Relaxed structures: SnSiO4

One point defect at a time was put into SnSiO4: O vacancy (3-fold site); Si vacancy; O interstitial. The perfect cell has 24 atoms. Its lattice was held, and the atoms relaxed.

A neutral O vacancy (3-fold site) in SnSiO4 (Cmmm), 24-atom cell, relaxed in PBE:
{"group": "Imm2", "cell": {"a": 6.503, "b": 11.904, "c": 6.326}, "sites": [["O", "2a", 0, 0, 0.2141], ["O", "2a", 0, 0, 0.7764], ["O", "2b", 0, 0.5, 0.7793], ["O", "4d", 0, 0.2471, 0.22], ["O", "4d", 0, 0.2587, 0.7835], ["O", "8e", 0.1746, 0.3806, 0.4821], ["O", "8e", 0.1753, 0.1258, 0.5023], ["Si", "2a", 0, 0, 0.4953], ["Si", "2b", 0, 0.5, 0.5217], ["Si", "4d", 0, 0.2482, 0.5029], ["Sn", "4d", 0, 0.1271, 0.9908], ["Sn", "4d", 0, 0.386, 0.0309]]}

A neutral Si vacancy in SnSiO4 (Cmmm), 24-atom cell, spin-polarized, relaxed in PBE:
{"group": "Immm", "cell": {"a": 6.326, "b": 6.503, "c": 11.904}, "sites": [["O", "4e", 0.2135, 0, 0], ["O", "4f", 0.221, 0, 0.5], ["O", "8l", 0, 0.3128, 0.1567], ["O", "8l", 0, 0.3258, 0.3811], ["O", "8m", 0.2188, 0, 0.2496], ["Si", "2b", 0, 0.5, 0.5], ["Si", "4j", 0, 0.5, 0.2607], ["Sn", "4i", 0, 0, 0.1252], ["Sn", "4i", 0, 0, 0.3783]]}

A neutral O interstitial in SnSiO4 (Cmmm), 24-atom cell, relaxed in PBE:
25
Lattice="6.3257 0 0 0 -6.5027 0 -3.1628 3.2514 -5.9518" pbc="T T T"
O -0.049 -2.096 -5.941
Sn -0.049 0.002 -5.941
O 3.114 1.016 -5.941
O -0.049 2.114 -5.941
Sn 3.114 3.038 -5.941
O 2.729 -1.317 -5.331
O -1.818 -3.263 -4.493
Si -0.026 -3.261 -4.496
O -1.469 0.017 -4.451
O 1.736 -3.403 -4.44
O 1.274 0.191 -4.379
Si 3.075 0.06 -4.291
O -0.075 -4.339 -3.038
Sn 3.167 -3.168 -2.989
O -0.053 -2.055 -3.037
O 3.14 -1.088 -2.892
Sn -0.101 0.084 -2.941
O 3.118 1.196 -2.893
Si -0.01 -3.191 -1.639
O 1.792 -3.06 -1.551
O 4.534 -3.235 -1.479
O 1.329 -0.152 -1.49
Si 3.091 -0.01 -1.434
O 4.883 -0.011 -1.437
O 0.336 -4.568 -0.599
